Hf3CoRu2B3 (Amm2)

This crystal was derived from HfFeB (P-62m; itself made from TaFeB by substitution) by replacing Fe by Ru, then replacing 33.3% of the Ru by Co in an ordered pattern.

How was it computed?
The geometry is from PBEsol (VASP, 520 eV cutoff) under symmetry constraints. Values from the machine-learned potential SevenNet-0 follow a separate relaxation.

Computing times, on virtual CPUs of a shared server
Method | k-points | One run
PBEsol (VASP) | 6×6×10 | 2.6 min on 4 CPUs
r2SCAN (VASP) | 6×6×10 | 7.9 min on 6 CPUs
SevenNet-0 | n/a | under 1 s on 1 CPU
One run is the wall time to compute the 9-atom cell from scratch, at fixed geometry with those k-points, plus any analysis of its bands, orbitals and charges, which differs between methods.

The density of states is a broadened average over interpolated bands, and can be 20% or more from the value at the Fermi level itself. The properties listed below are for a state with no moment on Co. A review of the runs doubts the density of states, as the average over energy may be far from the value at the Fermi level itself, and can even change the other way.

Where are the atoms?
The crystal is orthorhombic (Amm2). Its primitive cell in extended XYZ format, in Å:
9
Lattice="6.2671 0 0 -3.1335 5.533 0 0 0 3.1914" pbc="T T T"
B 0.004 3.695 0
B 3.137 1.838 0
B 6.173 0 1.596
Co 4.758 0 0
Ru -2.372 4.198 0
Ru 0.761 1.335 0
Hf 2.629 0 1.596
Hf 4.989 2.253 1.596
Hf 1.855 3.28 1.596

What does the calculation predict?
Property | PBEsol | SevenNet-0
Formation energy (eV/atom) | −0.760 | −0.724
Volume per atom (Å³) | 12.30 | 12.69
Bulk modulus (GPa) | n/a | 219
Density of states within 0.4 eV of E_F (states/eV per atom) | 0.31 | n/a

It has no band gap in PBEsol, and the states at the Fermi level are mainly Hf d, Ru d and Co d.

What is known of its stability?
At 0 K, SevenNet-0 finds no imaginary vibration in a supercell of 18 atoms. Its PBEsol energy of mixing from HfRuB and HfCoB in the P-62m structure is +6 meV/atom.